Relaxed structures from a DFT study of interstitial O in AlF3 (R-3c)

They can include metastable forms and reference structures, such as a clean host or a free molecule. Learned potentials proposed many of the starting structures, and made any amorphous part.

A periodic cell (Al16F48O, charge -2), relaxed in r2SCAN:
65
Lattice="-4.884 -8.4593 0 -9.768 0 0 -4.884 -2.8198 -8.323" pbc="T T T"
Al -14.605 -11.253 -8.309
Al -17.052 -7.017 -8.281
Al -12.136 -6.996 -8.281
Al -14.596 -2.845 -8.248
F -11.922 -5.394 -7.595
F -9.458 -9.753 -7.385
F -14.17 -9.819 -7.283
F -16.029 -8.109 -7.256
F -13.597 -7.343 -7.257
F -6.779 -5.613 -7.334
F -8.707 -3.861 -7.331
F -6.289 -3.19 -7.257
F -11.145 -3.094 -7.29
F -8.705 -7.361 -7.243
F -11.135 -7.896 -7.086
F -13.548 -3.713 -7.142
Al -14.598 -8.431 -6.215
Al -9.685 -8.449 -6.16
Al -7.367 -4.314 -6.151
Al -11.933 -4.28 -6.086
F -11.021 -5.84 -5.586
F -8.152 -8.998 -5.423
F -10.733 -9.62 -5.219
F -15.555 -9.521 -5.151
F -13.156 -8.758 -5.188
F -15.034 -7.029 -5.174
O -8.287 -5.383 -5.214
F -13.235 -5.245 -5.194
F -5.83 -4.494 -5.156
F -7.732 -2.772 -5.21
F -12.642 -2.87 -5.069
F -10.521 -3.778 -5.048
F -9.816 -7.471 -4.728
Al -9.707 -5.595 -4.304
Al -4.858 -5.588 -4.157
Al -12.156 -1.429 -4.169
Al -7.285 -1.418 -4.163
F -6.982 -8.371 -3.232
F -11.773 -8.466 -3.102
F -13.595 -6.671 -3.114
F -6.23 -5.951 -3.052
F -11.174 -5.94 -3.117
F -9.367 -4.216 -3.077
F -4.402 -4.198 -3.081
F -6.283 -2.479 -3.094
F -8.719 -1.737 -3.107
F -3.862 -1.696 -3.118
F -11.196 -2.335 -2.964
F -8.744 -6.513 -2.853
Al -12.152 -7.01 -2.087
Al -7.295 -7.025 -2.065
Al -9.721 -2.848 -2.075
Al -4.835 -2.787 -2.066
F -5.851 -7.562 -1.123
F -8.274 -3.317 -1.146
F -5.273 -1.378 -1.051
F -13.164 -8.065 -1.01
F -8.296 -8.13 -1.038
F -10.729 -7.362 -1.036
F -12.592 -5.609 -1.01
F -10.753 -3.906 -1.029
F -5.804 -3.886 -1.016
F -3.406 -3.123 -1.022
F -9.999 -1.492 -0.929
F -7.513 -5.714 -0.83

A periodic cell (Al16F48O), relaxed in r2SCAN:
65
Lattice="-4.884 -8.4593 0 -9.768 0 0 -4.884 -2.8198 -8.323" pbc="T T T"
F -13.563 -3.933 -7.373
F -14.207 -9.87 -7.285
F -9.308 -9.848 -7.307
F -16.057 -8.121 -7.29
F -11.164 -8.126 -7.319
F -13.613 -7.392 -7.269
F -8.723 -7.381 -7.267
F -11.723 -5.676 -7.291
F -6.877 -5.641 -7.29
F -8.709 -3.879 -7.299
F -11.149 -3.181 -7.272
F -6.245 -3.176 -7.241
Al -12.176 -4.284 -6.28
Al -14.637 -8.464 -6.241
Al -9.749 -8.445 -6.249
Al -7.305 -4.239 -6.241
F -15.661 -9.542 -5.212
F -10.814 -9.46 -5.23
F -13.232 -8.808 -5.181
F -8.341 -8.769 -5.162
F -15.07 -7.074 -5.182
F -10.186 -7.029 -5.216
F -13.22 -5.333 -5.237
F -8.346 -5.294 -5.223
F -10.772 -4.562 -5.191
F -5.932 -4.64 -5.169
O -12.64 -2.828 -5.195
F -7.715 -2.821 -5.2
F -4.304 -2.829 -5.209
Al -12.191 -9.862 -4.16
Al -14.632 -5.655 -4.154
Al -9.751 -5.638 -4.162
Al -7.299 -9.819 -4.122
F -6.257 -2.465 -3.151
F -11.761 -8.458 -3.116
F -6.843 -8.427 -3.114
F -13.607 -6.714 -3.131
F -8.724 -6.707 -3.135
F -11.17 -5.977 -3.111
F -6.282 -5.975 -3.085
F -4.426 -4.252 -3.098
F -9.323 -4.229 -3.121
F -11.155 -2.457 -3.126
F -8.714 -1.761 -3.105
F -3.812 -1.708 -3.041
Al -12.185 -7.048 -2.081
Al -7.306 -7.039 -2.069
Al -9.745 -2.818 -2.076
Al -4.856 -2.822 -2.078
F -13.208 -8.112 -1.061
F -8.324 -8.123 -1.058
F -10.766 -3.892 -1.055
F -5.893 -3.897 -1.071
F -10.761 -7.394 -1.033
F -5.894 -7.389 -1.007
F -12.61 -5.641 -1.039
F -7.758 -5.642 -1.039
F -8.324 -3.163 -1.026
F -3.442 -3.169 -1.024
F -10.179 -1.401 -1.049
F -5.297 -1.422 -1.028
Al -12.186 -4.232 0
Al -7.307 -4.243 -0.01
Al -9.735 0 -0.001
Al -4.859 -0.004 -0.005

A periodic cell (Al16F48O, charge +2, atomic moments summing to 1.8 μB), relaxed in r2SCAN:
65
Lattice="-4.884 -8.4593 0 -9.768 0 0 -4.884 -2.8198 -8.323" pbc="T T T"
Al -9.767 -11.206 -8.279
Al -12.191 -7.039 -8.303
Al -9.771 -2.817 -8.318
F -11.177 -8.205 -7.4
F -14.207 -9.869 -7.293
F -9.216 -9.868 -7.294
F -16.059 -8.111 -7.323
F -13.607 -7.399 -7.293
F -8.755 -7.385 -7.271
F -11.748 -5.648 -7.278
F -6.866 -5.629 -7.311
F -13.632 -3.893 -7.322
F -8.731 -3.881 -7.284
F -11.172 -3.164 -7.257
F -6.3 -3.073 -7.196
Al -14.654 -8.461 -6.267
Al -9.767 -8.532 -6.307
Al -12.201 -4.219 -6.263
Al -7.307 -4.238 -6.284
F -10.8 -9.609 -5.265
F -10.377 -7.184 -5.312
F -15.684 -9.52 -5.239
F -13.237 -8.819 -5.207
F -8.386 -8.79 -5.169
F -15.054 -7.044 -5.223
F -8.374 -5.363 -5.235
F -13.196 -5.292 -5.235
F -10.744 -4.602 -5.169
F -5.937 -4.591 -5.173
F -12.621 -2.835 -5.198
F -7.791 -2.899 -5.086
Al -9.852 -5.893 -4.347
Al -17.088 -9.874 -4.194
Al -12.211 -9.813 -4.178
Al -14.598 -5.642 -4.204
F -11.755 -8.429 -3.152
F -13.6 -6.689 -3.152
F -8.744 -6.728 -3.212
F -11.111 -2.503 -3.159
F -6.87 -8.489 -3.112
F -11.119 -5.958 -3.116
F -6.301 -6.014 -3.131
F -9.087 -4.233 -3.131
O -7.685 -4.231 -3.13
F -4.496 -4.229 -3.132
F -6.298 -2.446 -3.129
F -3.827 -1.765 -3.102
F -8.746 -1.732 -3.055
Al -7.33 -7.106 -2.083
Al -12.204 -7.045 -2.07
Al -4.831 -2.816 -2.058
Al -9.852 -2.567 -1.918
F -7.793 -5.559 -1.177
F -13.266 -8.127 -1.089
F -8.357 -8.104 -1.06
F -12.62 -5.626 -1.062
F -10.745 -3.858 -1.098
F -5.939 -3.869 -1.095
F -10.796 -7.4 -1.031
F -5.923 -7.308 -0.992
F -3.427 -3.165 -1.03
F -8.381 -3.096 -1.021
F -5.288 -1.415 -1.037
F -10.376 -1.273 -0.955
Al -12.201 -4.24 -0.001

A periodic cell (Al16F48O, charge -1, atomic moments summing to 0.9 μB), relaxed in r2SCAN:
65
Lattice="-4.884 -8.4593 0 -9.768 0 0 -4.884 -2.8198 -8.323" pbc="T T T"
Al -14.613 -2.828 -8.29
F -13.584 -3.945 -7.369
F -14.218 -9.879 -7.275
F -9.32 -9.829 -7.33
F -16.059 -8.12 -7.285
F -11.144 -8.1 -7.321
F -13.61 -7.412 -7.286
F -8.719 -7.38 -7.272
F -11.773 -5.651 -7.276
F -6.883 -5.637 -7.309
F -8.714 -3.885 -7.295
F -11.151 -3.209 -7.344
F -6.286 -3.178 -7.273
Al -14.633 -8.46 -6.233
Al -9.734 -8.465 -6.236
Al -12.206 -4.205 -6.223
Al -7.303 -4.239 -6.241
F -15.612 -9.477 -5.166
F -10.87 -9.379 -5.229
F -13.225 -8.797 -5.179
F -8.329 -8.749 -5.176
F -15.041 -7.057 -5.198
F -10.159 -7.044 -5.204
F -13.205 -5.346 -5.215
F -8.335 -5.305 -5.222
F -5.984 -4.718 -5.173
F -10.72 -4.626 -5.246
O -12.424 -2.819 -5.203
F -7.713 -2.821 -5.202
F -4.608 -2.822 -5.191
Al -12.19 -9.863 -4.162
Al -14.617 -5.635 -4.165
Al -9.748 -5.641 -4.172
Al -12.208 -1.436 -4.18
F -11.769 -8.465 -3.095
F -6.887 -8.449 -3.129
F -13.605 -6.72 -3.125
F -8.726 -6.689 -3.117
F -11.176 -5.982 -3.121
F -6.264 -6.001 -3.087
F -4.434 -4.277 -3.065
F -9.334 -4.223 -3.132
F -6.288 -2.463 -3.129
F -11.158 -2.433 -3.054
F -8.723 -1.76 -3.117
F -3.815 -1.696 -3.031
Al -12.186 -7.05 -2.078
Al -7.291 -7.062 -2.082
Al -9.747 -2.814 -2.073
Al -4.846 -2.815 -2.113
F -5.882 -3.866 -1.062
F -5.272 -1.413 -1.054
F -13.192 -8.105 -1.034
F -8.319 -8.111 -1.043
F -10.745 -7.379 -1.047
F -5.879 -7.417 -1.022
F -12.604 -5.642 -1.039
F -7.711 -5.641 -1.04
F -10.751 -3.909 -1.042
F -8.318 -3.173 -1.045
F -3.434 -3.176 -1.035
F -10.154 -1.41 -1.026
Al -12.187 -4.232 -0.002
Al -7.292 -4.22 0
Al -4.86 -0.01 -0.01

A periodic cell (Al16F48O, charge +1, atomic moments summing to 0.9 μB), relaxed in r2SCAN:
65
Lattice="-4.884 -8.4593 0 -9.768 0 0 -4.884 -2.8198 -8.323" pbc="T T T"
F -13.55 -3.943 -7.36
F -14.219 -9.872 -7.28
F -9.284 -9.891 -7.254
F -11.168 -8.172 -7.343
F -16.053 -8.118 -7.287
F -13.599 -7.378 -7.261
F -8.721 -7.4 -7.262
F -11.635 -5.748 -7.344
F -6.883 -5.643 -7.286
F -8.725 -3.876 -7.296
F -11.181 -3.177 -7.244
F -6.233 -3.186 -7.239
Al -12.129 -4.419 -6.388
Al -14.633 -8.457 -6.25
Al -9.763 -8.438 -6.259
Al -7.315 -4.239 -6.245
F -15.705 -9.553 -5.216
F -10.795 -9.478 -5.224
F -13.245 -8.816 -5.18
F -15.07 -7.073 -5.177
F -10.189 -7.028 -5.225
F -13.21 -5.291 -5.249
F -8.366 -5.288 -5.231
F -5.912 -4.621 -5.177
F -10.825 -4.547 -5.182
O -12.711 -2.821 -5.201
F -7.707 -2.821 -5.2
F -4.286 -2.822 -5.201
F -8.332 -8.811 -5.147
Al -12.2 -9.862 -4.157
Al -9.749 -5.644 -4.154
Al -14.648 -5.662 -4.143
Al -7.246 -9.683 -4.014
F -11.181 -2.465 -3.158
F -6.238 -2.456 -3.157
F -11.769 -8.458 -3.119
F -6.75 -8.355 -3.058
F -13.609 -6.698 -3.133
F -8.71 -6.723 -3.15
F -11.166 -5.982 -3.11
F -6.29 -5.929 -3.067
F -9.335 -4.229 -3.126
F -4.401 -4.211 -3.149
F -8.726 -1.767 -3.106
F -3.788 -1.699 -3.049
Al -12.187 -7.049 -2.079
Al -9.739 -2.826 -2.073
Al -4.864 -2.824 -2.059
Al -7.31 -6.997 -2.04
F -13.219 -8.113 -1.06
F -8.318 -8.126 -1.063
F -10.771 -3.882 -1.06
F -5.892 -3.943 -1.104
F -10.191 -1.396 -1.065
F -10.768 -7.403 -1.026
F -5.898 -7.34 -0.971
F -12.611 -5.641 -1.039
F -7.831 -5.641 -1.041
F -8.318 -3.158 -1.02
F -3.447 -3.169 -1.025
F -5.306 -1.428 -1.013
Al -14.632 -8.458 -0.021
Al -9.739 -8.457 -0.008
Al -7.309 -4.285 -0.042
Al -12.187 -4.233 0

A periodic cell (Al16F48O, charge +2, atomic moments summing to 1.8 μB), relaxed in r2SCAN:
65
Lattice="-4.884 -8.4593 0 -9.768 0 0 -4.884 -2.8198 -8.323" pbc="T T T"
Al -19.519 -11.265 -8.315
Al -14.644 -11.27 -8.319
Al -17.023 -7.079 -8.275
Al -12.197 -7.071 -8.253
F -13.717 -7.344 -7.382
F -14.213 -9.856 -7.276
F -9.341 -9.875 -7.262
F -16.139 -8.224 -7.288
F -11.219 -8.158 -7.263
F -8.764 -7.38 -7.319
F -11.776 -5.652 -7.29
F -13.621 -3.901 -7.309
F -8.74 -3.911 -7.31
F -11.182 -3.18 -7.316
F -6.302 -3.178 -7.29
F -6.837 -5.692 -7.195
Al -9.745 -8.47 -6.251
Al -14.709 -8.418 -6.298
Al -12.193 -4.212 -6.259
Al -7.313 -4.227 -6.265
F -13.23 -8.566 -5.312
F -15.12 -6.989 -5.264
F -15.613 -9.507 -5.18
F -10.8 -9.546 -5.156
F -8.325 -8.782 -5.206
F -10.187 -7.069 -5.229
F -13.203 -5.269 -5.209
F -8.321 -5.245 -5.172
F -10.767 -4.57 -5.209
F -12.611 -2.797 -5.232
F -7.768 -2.742 -5.237
F -5.911 -4.494 -5.113
Al -12.38 -9.677 -4.349
Al -17.084 -9.858 -4.202
Al -9.775 -5.676 -4.206
Al -14.601 -5.641 -4.199
F -13.617 -6.723 -3.161
F -3.92 -1.774 -3.156
F -8.774 -1.739 -3.193
F -11.806 -8.544 -3.112
F -6.912 -8.48 -3.116
F -8.72 -6.672 -3.131
F -11.178 -6.017 -3.149
F -6.282 -5.99 -3.129
F -9.346 -4.205 -3.126
F -4.443 -4.223 -3.055
F -6.457 -2.744 -3.108
F -11.246 -2.495 -3.118
O -7.155 -3.933 -2.832
Al -7.326 -7.09 -2.072
Al -12.199 -7.045 -2.077
Al -9.83 -2.77 -2.09
Al -4.59 -2.844 -1.935
F -10.768 -7.411 -1.06
F -12.602 -5.585 -1.09
F -7.691 -5.571 -1.106
F -8.237 -3.124 -1.138
F -5.277 -1.454 -1.089
F -10.166 -1.394 -1.052
F -13.218 -8.083 -1.039
F -8.338 -8.112 -1.033
F -5.901 -7.383 -1.031
F -10.683 -3.902 -1
F -5.805 -3.885 -1.021
F -3.224 -3.059 -0.959

A periodic cell (Al38F114O, charge -2), relaxed in r2SCAN:
153
Lattice="0 0 -12.4844 7.326 9.8692 4.1615 12.21 -1.4099 -4.1615" pbc="T T T"
F 12.568 0.022 -15.658
Al 12.174 1.422 -14.571
F 6.335 0.341 -13.54
F 11.23 0.291 -13.487
F 8.76 1.049 -13.521
F 13.632 1.015 -13.549
F 16.103 5.244 -13.505
F 11.851 2.783 -13.426
Al 4.902 -0.004 -12.497
Al 9.777 -0.004 -12.483
Al 12.217 4.224 -12.464
F 5.27 1.422 -11.499
F 10.198 1.412 -11.454
F 10.766 -1.064 -11.406
F 3.473 -0.358 -11.436
F 8.345 -0.346 -11.43
F 8.333 3.138 -11.427
F 3.445 3.164 -11.428
F 13.221 3.176 -11.396
F 5.888 3.886 -11.445
F 10.783 3.889 -11.424
F 15.659 3.871 -11.429
F 12.649 5.636 -11.434
F 15.657 7.386 -11.415
F 18.101 8.115 -11.447
Al 4.873 2.806 -10.414
Al 9.778 2.806 -10.391
Al 14.65 2.806 -10.384
Al 12.228 7.039 -10.393
Al 17.094 7.04 -10.384
F 6.302 2.333 -9.486
F 3.862 1.732 -9.372
F 8.792 1.702 -9.375
F 13.64 1.696 -9.386
F 11.209 2.448 -9.365
F 9.363 4.22 -9.381
F 6.33 5.936 -9.363
F 11.21 5.983 -9.373
F 8.81 6.679 -9.393
F 11.816 8.448 -9.352
F 2.046 -0.022 -9.336
F 6.983 -0.049 -9.286
F 11.805 -0.022 -9.335
F 4.507 4.183 -9.32
F 14.233 4.214 -9.346
F 16.066 5.978 -9.337
F 13.645 6.695 -9.348
F 16.669 8.451 -9.346
Al 2.437 1.403 -8.322
Al 7.351 1.439 -8.312
Al 12.219 1.408 -8.285
Al 4.933 5.599 -8.262
Al 9.786 5.616 -8.305
Al 14.621 5.608 -8.279
Al 7.35 9.833 -8.313
F 7.586 3.018 -7.606
F 12.729 2.817 -7.35
F 13.238 0.31 -7.268
F 3.463 0.352 -7.269
F 10.795 1.045 -7.261
F 1.015 1.062 -7.265
F 5.908 1.066 -7.281
F 2.852 2.822 -7.299
F 10.818 4.57 -7.344
F 15.67 4.564 -7.254
F 8.339 5.324 -7.32
F 13.217 5.262 -7.251
F 15.053 7.046 -7.279
F 5.289 7.074 -7.287
F 10.197 7.056 -7.282
F 13.238 8.833 -7.255
F 8.364 0.475 -7.167
F 5.911 4.635 -7.189
F 8.349 8.818 -7.227
Al 4.902 -0.002 -6.243
Al 9.812 -0.029 -6.185
Al 12.14 4.11 -6.151
Al 9.786 8.435 -6.217
Al 14.664 8.448 -6.225
Al 7.561 4.172 -6.101
F 8.472 2.631 -5.598
F 11.335 -0.583 -5.388
F 6.327 -0.371 -5.209
F 4.481 1.402 -5.196
F 14.248 1.384 -5.183
O 11.222 3.048 -5.213
F 6.252 3.244 -5.188
F 3.833 3.869 -5.167
F 13.725 3.914 -5.21
F 16.682 5.601 -5.15
F 6.805 5.678 -5.176
F 11.827 5.666 -5.214
F 8.751 7.407 -5.173
F 13.657 7.395 -5.177
F 18.539 7.358 -5.187
F 6.306 8.138 -5.178
F 11.215 8.119 -5.182
F 16.105 8.054 -5.236
F 8.934 4.672 -5.027
F 9.652 0.948 -4.775
Al 9.791 2.835 -4.319
Al 4.894 2.826 -4.156
Al 14.629 2.82 -4.16
Al 7.315 7.019 -4.152
Al 12.215 7.012 -4.153
Al 17.1 7.029 -4.148
F 17.449 8.482 -3.192
F 2.867 -0.012 -3.122
F 7.744 -0.02 -3.133
F 5.898 1.744 -3.122
F 3.46 2.459 -3.113
F 8.331 2.513 -3.127
F 13.246 2.477 -3.078
F 5.295 4.22 -3.087
F 15.095 4.21 -3.097
F 13.242 5.969 -3.095
F 5.872 6.73 -3.077
F 10.787 6.703 -3.1
F 15.673 6.679 -3.102
F 12.627 8.447 -3.114
F 7.724 8.476 -3.13
F 10.177 4.205 -3.022
F 8.293 6.05 -3.002
F 10.72 1.84 -2.908
Al 2.447 1.395 -2.066
Al 7.367 1.426 -2.121
Al 4.886 5.623 -2.058
Al 9.771 5.604 -2.082
Al 14.672 5.606 -2.055
Al 7.323 9.858 -2.066
F 3.896 1.051 -1.062
F 16.071 8.65 -1.108
F 1.507 0.288 -0.996
F 6.911 2.804 -1.032
F 3.897 4.54 -1.01
F 13.658 4.545 -1.015
F 8.763 4.572 -0.985
F 6.322 5.284 -1.025
F 11.218 5.297 -1.01
F 9.388 7.028 -1.005
F 14.221 6.999 -1.005
F 11.207 8.807 -1.034
F 8.764 9.503 -1.04
Al 7.328 4.207 0.008
Al 9.778 8.445 0.007
Al 14.674 8.439 -0.009
F 7.736 5.621 1.049
F 13.233 8.106 1.044
F 5.913 7.405 1.081
F 10.799 7.397 1.055
F 8.345 8.103 1.052
Al 7.349 7.012 2.107
F 6.969 8.353 3.212

A periodic cell (Al38F114O), relaxed in r2SCAN:
153
Lattice="0 0 -12.4844 7.326 9.8692 4.1615 12.21 -1.4099 -4.1615" pbc="T T T"
F 12.638 0.026 -15.638
Al 12.208 1.425 -14.572
F 11.148 0.405 -13.55
F 6.313 0.341 -13.531
F 8.731 1.072 -13.512
F 13.627 1.106 -13.494
F 11.79 2.844 -13.538
Al 4.89 -0.002 -12.489
Al 9.764 0.007 -12.49
Al 12.213 4.235 -12.485
F 10.812 -1.051 -11.462
F 15.677 7.399 -11.451
F 3.477 -0.368 -11.443
F 8.349 -0.348 -11.437
F 5.304 1.407 -11.443
F 10.188 1.405 -11.439
F 3.453 3.163 -11.441
F 8.337 3.156 -11.445
F 13.227 3.166 -11.443
F 5.898 3.889 -11.442
F 10.784 3.888 -11.443
F 15.664 3.909 -11.437
F 12.639 5.642 -11.446
F 18.142 8.099 -11.422
Al 4.886 2.82 -10.407
Al 9.771 2.813 -10.409
Al 14.654 2.847 -10.388
Al 12.214 7.047 -10.405
Al 17.09 7.039 -10.399
F 0.572 -0.003 -9.368
O 2.008 -0.002 -9.36
F 6.908 -0.002 -9.362
F 8.758 1.746 -9.366
F 3.868 1.756 -9.361
F 13.645 1.759 -9.364
F 6.31 2.473 -9.36
F 11.201 2.477 -9.364
F 4.463 4.226 -9.359
F 9.342 4.216 -9.37
F 14.217 4.24 -9.352
F 6.316 5.978 -9.364
F 11.202 5.965 -9.377
F 16.056 5.98 -9.373
F 8.761 6.7 -9.363
F 13.637 6.714 -9.355
F 11.791 8.456 -9.365
F 16.681 8.459 -9.364
F 11.778 -0.003 -9.35
Al 7.331 1.408 -8.323
Al 12.213 1.41 -8.323
Al 2.451 1.468 -8.28
Al 4.885 5.641 -8.324
Al 9.772 5.615 -8.338
Al 14.648 5.644 -8.314
F 8.388 8.751 -7.371
F 8.341 0.338 -7.285
F 13.227 0.345 -7.288
F 3.474 0.369 -7.28
F 5.906 1.069 -7.277
F 10.783 1.072 -7.278
F 7.75 2.819 -7.287
F 12.636 2.819 -7.282
F 2.9 2.864 -7.27
F 5.896 4.568 -7.286
F 10.782 4.551 -7.293
F 15.662 4.573 -7.276
F 8.342 5.295 -7.287
F 13.217 5.306 -7.276
F 10.229 7.006 -7.293
F 15.077 7.049 -7.275
F 5.304 7.053 -7.292
F 13.235 8.8 -7.289
F 1.057 1.119 -7.197
Al 9.778 8.401 -6.283
Al 0.014 0.004 -6.234
Al 4.891 0.004 -6.237
Al 9.771 0.002 -6.243
Al 7.327 4.227 -6.245
Al 12.212 4.228 -6.243
Al 14.655 8.458 -6.239
F 6.32 -0.338 -5.201
F 11.193 -0.35 -5.195
F 4.466 1.416 -5.2
F 9.346 1.413 -5.206
F 14.237 1.414 -5.204
F 6.317 3.154 -5.206
F 11.2 3.164 -5.205
F 3.876 3.906 -5.19
F 8.761 3.888 -5.208
F 13.643 3.892 -5.202
F 6.903 5.617 -5.192
F 11.788 5.642 -5.205
F 16.672 5.639 -5.196
F 8.741 7.351 -5.236
F 13.636 7.393 -5.202
F 18.519 7.399 -5.207
F 6.263 8.051 -5.176
F 11.195 8.112 -5.204
F 16.083 8.117 -5.198
Al 4.887 2.826 -4.161
Al 9.767 2.824 -4.166
Al 14.654 2.822 -4.162
Al 7.326 7.033 -4.154
Al 12.211 7.047 -4.156
Al 17.097 7.049 -4.159
F 2.873 0.001 -3.121
F 7.747 0.004 -3.122
F 5.893 1.751 -3.123
F 10.786 1.763 -3.14
F 3.457 2.483 -3.122
F 8.336 2.482 -3.125
F 13.227 2.491 -3.119
F 5.308 4.228 -3.113
F 10.191 4.233 -3.124
F 15.076 4.232 -3.122
F 8.344 5.97 -3.121
F 13.224 5.981 -3.12
F 5.904 6.697 -3.101
F 10.779 6.709 -3.121
F 15.664 6.712 -3.121
F 7.752 8.435 -3.09
F 12.628 8.463 -3.122
F 17.515 8.46 -3.12
Al 2.447 1.414 -2.086
Al 7.322 1.416 -2.084
Al 4.885 5.638 -2.074
Al 9.772 5.638 -2.077
Al 14.655 5.642 -2.081
F 1.432 0.348 -1.06
F 3.874 1.069 -1.037
F 6.899 2.824 -1.043
F 3.876 4.57 -1.037
F 8.761 4.569 -1.037
F 13.647 4.575 -1.039
F 6.314 5.298 -1.031
F 11.204 5.309 -1.038
F 16.087 5.298 -1.045
F 9.353 7.049 -1.037
F 14.237 7.053 -1.041
F 11.202 8.804 -1.041
F 16.085 8.803 -1.041
F 8.759 9.524 -1.023
Al 7.329 4.228 0.001
Al 9.774 8.458 0.004
Al 14.656 8.463 -0.001
F 7.748 5.637 1.043
F 5.899 7.389 1.038
F 10.786 7.39 1.04
F 8.344 8.115 1.045
F 13.228 8.118 1.041
Al 7.329 7.049 2.082
F 6.894 8.462 3.109
Al 7.341 9.865 4.154

A periodic cell (Al38F114O, charge -1, atomic moments summing to 0.9 μB), relaxed in r2SCAN:
153
Lattice="0 0 -12.4844 7.326 9.8692 4.1615 12.21 -1.4099 -4.1615" pbc="T T T"
F 12.627 0.045 -15.659
Al 12.223 1.405 -14.562
F 11.799 2.871 -13.564
F 6.301 0.346 -13.531
F 11.076 0.521 -13.541
F 8.7 1.069 -13.485
F 13.622 1.127 -13.498
Al 4.879 -0.008 -12.487
Al 9.767 0.008 -12.478
Al 12.211 4.234 -12.494
F 18.102 8.096 -11.453
F 10.777 -1.042 -11.433
F 8.338 -0.352 -11.439
F 5.292 1.401 -11.433
F 10.166 1.415 -11.416
F 3.459 3.163 -11.442
F 8.337 3.17 -11.436
F 13.213 3.169 -11.447
F 5.9 3.882 -11.443
F 10.78 3.889 -11.447
F 15.659 3.892 -11.45
F 12.629 5.641 -11.447
F 15.661 7.404 -11.446
Al 4.887 2.819 -10.393
Al 9.77 2.828 -10.395
Al 14.648 2.809 -10.417
Al 12.202 7.048 -10.409
Al 17.091 7.048 -10.405
F 0.253 0 -9.36
O 2.206 0 -9.363
F 6.909 -0.002 -9.362
F 13.638 1.749 -9.366
F 6.342 2.488 -9.37
F 11.203 2.483 -9.358
F 9.35 4.235 -9.357
F 14.22 4.215 -9.362
F 4.482 4.261 -9.384
F 6.321 5.991 -9.36
F 11.19 5.982 -9.368
F 16.021 5.985 -9.403
F 8.755 6.707 -9.364
F 13.618 6.702 -9.357
F 11.803 8.464 -9.397
F 16.695 8.463 -9.362
F 11.777 -0.01 -9.343
F 3.918 1.828 -9.303
F 8.764 1.757 -9.349
Al 2.415 1.384 -8.34
Al 7.328 1.409 -8.321
Al 12.212 1.4 -8.328
Al 4.884 5.644 -8.325
Al 14.64 5.633 -8.329
Al 9.765 5.651 -8.31
Al 7.34 9.864 -8.294
F 8.365 8.738 -7.383
F 10.796 9.466 -7.356
F 8.349 0.341 -7.285
F 13.227 0.343 -7.285
F 5.913 1.07 -7.274
F 10.786 1.074 -7.272
F 2.854 2.835 -7.291
F 7.746 2.818 -7.276
F 12.636 2.814 -7.287
F 5.893 4.575 -7.279
F 10.782 4.566 -7.284
F 15.669 4.574 -7.291
F 8.329 5.29 -7.282
F 13.219 5.293 -7.282
F 10.179 7.033 -7.273
F 15.072 7.042 -7.288
F 5.283 7.054 -7.306
F 13.235 8.795 -7.291
F 3.473 0.401 -7.209
F 1.042 1.132 -7.18
Al 0.015 0.008 -6.271
Al 4.885 0.006 -6.24
Al 9.779 -0.002 -6.236
Al 7.324 4.226 -6.235
Al 12.213 4.219 -6.244
Al 9.739 8.485 -6.224
Al 14.651 8.453 -6.243
F 11.244 8.038 -5.264
F 11.197 -0.353 -5.197
F 6.321 -0.341 -5.206
F 4.483 1.404 -5.171
F 9.345 1.406 -5.199
F 14.239 1.41 -5.202
F 6.314 3.147 -5.202
F 11.2 3.15 -5.216
F 3.872 3.888 -5.204
F 8.764 3.875 -5.206
F 13.653 3.876 -5.215
F 6.914 5.593 -5.165
F 11.81 5.602 -5.181
F 16.671 5.642 -5.202
F 8.737 7.334 -5.226
F 13.667 7.375 -5.193
F 18.525 7.404 -5.206
F 6.19 7.944 -5.18
F 16.088 8.12 -5.207
Al 4.881 2.824 -4.16
Al 9.775 2.819 -4.162
Al 14.656 2.814 -4.157
Al 12.21 7.046 -4.172
Al 7.337 7.056 -4.163
Al 17.105 7.055 -4.17
F 2.868 0 -3.122
F 7.742 0.006 -3.119
F 5.896 1.762 -3.112
F 10.801 1.774 -3.149
F 3.447 2.482 -3.123
F 8.347 2.475 -3.112
F 13.231 2.491 -3.123
F 5.301 4.225 -3.115
F 10.191 4.234 -3.124
F 15.076 4.236 -3.127
F 8.343 5.97 -3.117
F 13.224 5.987 -3.117
F 5.915 6.685 -3.092
F 10.781 6.709 -3.126
F 15.67 6.713 -3.127
F 7.742 8.415 -3.065
F 12.618 8.465 -3.132
F 17.516 8.46 -3.121
Al 2.442 1.407 -2.078
Al 7.32 1.416 -2.075
Al 4.887 5.641 -2.078
Al 9.77 5.645 -2.086
Al 14.658 5.646 -2.086
F 1.425 0.349 -1.054
F 3.879 1.077 -1.049
F 6.9 2.834 -1.042
F 3.877 4.572 -1.038
F 8.764 4.574 -1.034
F 13.652 4.589 -1.035
F 6.312 5.299 -1.026
F 11.2 5.32 -1.038
F 16.087 5.307 -1.05
F 9.349 7.053 -1.044
F 14.239 7.058 -1.049
F 11.211 8.793 -1.03
F 16.084 8.803 -1.04
F 8.753 9.525 -1.028
Al 7.33 4.235 0.005
Al 9.768 8.463 -0.006
Al 14.655 8.465 -0.001
F 7.747 5.646 1.044
F 5.9 7.389 1.03
F 10.773 7.386 1.035
F 8.343 8.117 1.041
F 13.222 8.11 1.029
Al 7.328 7.062 2.085
F 6.896 8.475 3.099
